Relaxed structures: TiO2

The amount of N in strained TiO2 was varied, by putting it in place of one O atom (site 1 of 2) in cells of 54, 30 and 12 atoms. In each cell the atoms and the lattice normal to the strained plane relaxed.

TiO2 (Imma), under +3% of biaxial strain in the (100) plane, relaxed in LDA+U (Quantum ESPRESSO):
{"group": "Imma", "cell": {"a": 3.675, "b": 3.886, "c": 9.839}, "sites": [["O", "4e", 0, 0.25, 0.4221], ["O", "4e", 0, 0.25, 0.8292], ["Ti", "4e", 0, 0.25, 0.6199]]}

TiO2 (Imma), under +3% of biaxial strain in the (100) plane, relaxed in r2SCAN (VASP):
{"group": "Imma", "cell": {"a": 3.711, "b": 3.886, "c": 9.839}, "sites": [["O", "4e", 0, 0.25, 0.0789], ["O", "4e", 0, 0.25, 0.6697], ["Ti", "4e", 0, 0.25, 0.8796]]}

N substituting for O (site 1 of 2) in TiO2 (Imma), under +3% of biaxial strain in the (100) plane, 2.78% N, spin-polarized, relaxed in PBEsol (our DFT code):
{"group": "Imm2", "cell": {"a": 11.063, "b": 11.658, "c": 9.839}, "sites": [["N", "2b", 0, 0.5, 0.7952], ["O", "2a", 0, 0, 0.1242], ["O", "2a", 0, 0, 0.5374], ["O", "2b", 0, 0.5, 0.3759], ["O", "4c", 0.1636, 0, 0.2853], ["O", "4c", 0.1672, 0, 0.8779], ["O", "4c", 0.1676, 0.5, 0.6279], ["O", "4c", 0.1723, 0.5, 0.0407], ["O", "4d", 0, 0.1662, 0.7889], ["O", "4d", 0, 0.1669, 0.3805], ["O", "4d", 0, 0.3347, 0.5366], ["O", "4d", 0, 0.3348, 0.128], ["O", "8e", 0.1638, 0.3343, 0.8795], ["O", "8e", 0.1662, 0.1686, 0.6279], ["O", "8e", 0.1669, 0.3316, 0.2882], ["O", "8e", 0.1671, 0.167, 0.0358], ["Ti", "2a", 0, 0, 0.339], ["Ti", "2b", 0, 0.5, 0.5804], ["Ti", "4c", 0.1665, 0, 0.0769], ["Ti", "4c", 0.1706, 0.5, 0.8424], ["Ti", "4d", 0, 0.1669, 0.5765], ["Ti", "4d", 0, 0.3354, 0.3389], ["Ti", "8e", 0.166, 0.1663, 0.8387], ["Ti", "8e", 0.1669, 0.3335, 0.079]]}

N substituting for O (site 1 of 2) in TiO2 (Imma), under +3% of biaxial strain in the (100) plane, 5% N, spin-polarized, relaxed in PBEsol (our DFT code):
30
Lattice="-4.9194 1.9421 -5.5451 -4.9194 -1.9421 5.5451 4.9194 5.8292 1.8494" pbc="T T T"
O -2.03 3.891 -3.752
O -4.474 1.948 -3.705
Ti -4.974 1.973 -1.865
O -2.88 1.954 -1.866
O -2.88 5.817 -1.83
O -7.814 0 0
O -1.987 0 0
Ti -0.044 0 0
O -4.453 1.92 -0.043
Ti -2.415 1.941 -0.007
O -0.44 1.952 -0.025
Ti -0.085 3.889 0.044
Ti -2.402 5.821 0.003
O -0.454 5.82 -0.037
O -2.03 3.88 0.056
Ti -7.321 0.008 1.846
Ti -5.005 1.941 1.805
O -2.896 1.921 1.835
O -5.374 0.009 1.886
O -5.359 3.877 1.874
O 0.467 3.91 1.893
Ti 2.504 3.889 1.856
O -1.999 0.013 3.711
N -4.542 1.944 3.697
Ti -2.438 1.944 3.697
O -0.423 1.944 3.697
O -1.999 3.874 3.683
Ti -0.054 3.856 3.714
O -2.896 1.966 5.56
O 0.445 3.881 5.554

N substituting for O (site 1 of 2) in TiO2 (Imma), under +3% of biaxial strain in the (100) plane, 12.5% N, spin-polarized, relaxed in PBEsol (our DFT code):
12
Lattice="0 -3.8849 -3.7261 0 3.887 -3.7284 4.9194 1.9425 1.8631" pbc="T T T"
O 0.491 0.002 -5.591
Ti 4.845 1.957 -5.552
O 2.901 1.951 -5.534
O 2.048 -0.039 -3.732
N 0.382 0.001 -1.864
Ti 2.472 0.001 -1.864
O 4.507 0.001 -1.864
O 2.901 1.937 -1.922
Ti 4.845 1.931 -1.904
Ti 2.505 3.886 -1.865
O 4.491 3.886 -1.865
O 2.048 0.04 0.005

N substituting for O (site 1 of 2) in TiO2 (Imma), under +3% of biaxial strain in the (100) plane, 12.5% N, spin-polarized, relaxed in LDA+U (Quantum ESPRESSO):
12
Lattice="0 -3.8842 -3.7226 0 3.8877 -3.7263 4.9194 1.9421 1.8613" pbc="T T T"
O 0.495 0.003 -5.587
Ti 4.859 1.953 -5.552
O 2.909 1.948 -5.537
O 2.034 -0.032 -3.727
N 0.389 0.001 -1.862
Ti 2.477 0.001 -1.862
O 4.491 0.001 -1.862
O 2.909 1.941 -1.914
Ti 4.859 1.937 -1.899
Ti 2.499 3.887 -1.864
O 4.483 3.887 -1.864
O 2.034 0.034 0.003

N substituting for O (site 1 of 2) in TiO2 (Imma), under +3% of biaxial strain in the (100) plane, 12.5% N, spin-polarized, relaxed in r2SCAN (VASP):
12
Lattice="0 -3.8859 -3.7671 0 3.886 -3.7673 4.9194 1.943 1.8836" pbc="T T T"
O 0.485 0 -5.651
O 2.897 1.951 -5.581
Ti 4.86 1.956 -5.602
O 2.045 -0.05 -3.773
O 2.897 1.935 -1.954
N 0.37 0 -1.884
Ti 2.472 0 -1.884
O 4.511 0 -1.884
Ti 4.86 1.93 -1.933
Ti 2.501 3.886 -1.884
O 4.492 3.886 -1.884
O 2.045 0.05 0.005
